Hexagonal AgZrPd2 from first principles

AgZrPd2 was modelled from MgZrPd2 (Fm-3m) by relaxing it anew from a structure of space group P63/mmc, then replacing Mg by Ag.

Method
We optimised the atoms and lattice with plane-wave r2SCAN in our DFT code, keeping the symmetry. For comparison we relaxed it with the hybrid HSE06 (our DFT code), PBEsol (our DFT code) and the machine-learned potential PET-OMAD-S.

Computing times, on virtual CPUs of a shared AMD EPYC server
Method | k-points | One run
r2SCAN (our DFT code) | 10×10×4 | 56 s on 1 CPU
r2SCAN (VASP) | 10×10×4 | not given
PBEsol (our DFT code) | 10×10×4 | 32 s on 1 CPU
r2SCAN+SOC (our DFT code) | 10×10×4 | 70 s on 2 CPUs
HSE06 (our DFT code) | 8×8×3 | 61 s on 6 CPUs
PET-OMAD-S | n/a | under 1 s on 1 CPU
One run is the wall time to compute the 8-atom cell from scratch, at fixed geometry with those k-points, plus any analysis of its bands, orbitals and charges, which differs between methods.

HSE06 tends to make a metal's bands too wide and its moments too large, so a GGA is often nearer to measurement. The density of states is a broadened average over interpolated bands, and can be 20% or more from the value at the Fermi level itself.

Properties
Property | r2SCAN | HSE06 | PBEsol | PET-OMAD-S
Formation energy (eV/atom) | −0.442 | −0.509 | −0.425 | −0.428
Volume per atom (Å³) | 17.91 | 17.94 | 17.48 | 17.50
Bulk modulus (GPa) | 148 | 143 | 157 | 152
Density of states at E_F (states/eV per atom) | 0.47 | 0.43 | 0.49 | n/a
Shear modulus (GPa) | 35 | 30 | 38 | 32
Debye temperature from elasticity (K) | 246 | 228 | 256 | 236
Highest phonon at Γ (cm⁻¹) | n/a | 212 | 221 | 219

It has no band gap in r2SCAN. It has none in HSE06 either.

Stability
At 0 K, PBEsol finds no imaginary vibration at the zone centre, though PET-OMAD-S finds a vibration that is very soft or unstable.

Structure
Hexagonal, P63/mmc (No. 194), with a = 4.446 Å, c = 8.370 Å
Ag 2a (0, 0, 0)
Zr 2c (1/3, 2/3, 1/4)
Pd 4f (2/3, 1/3, 0.090)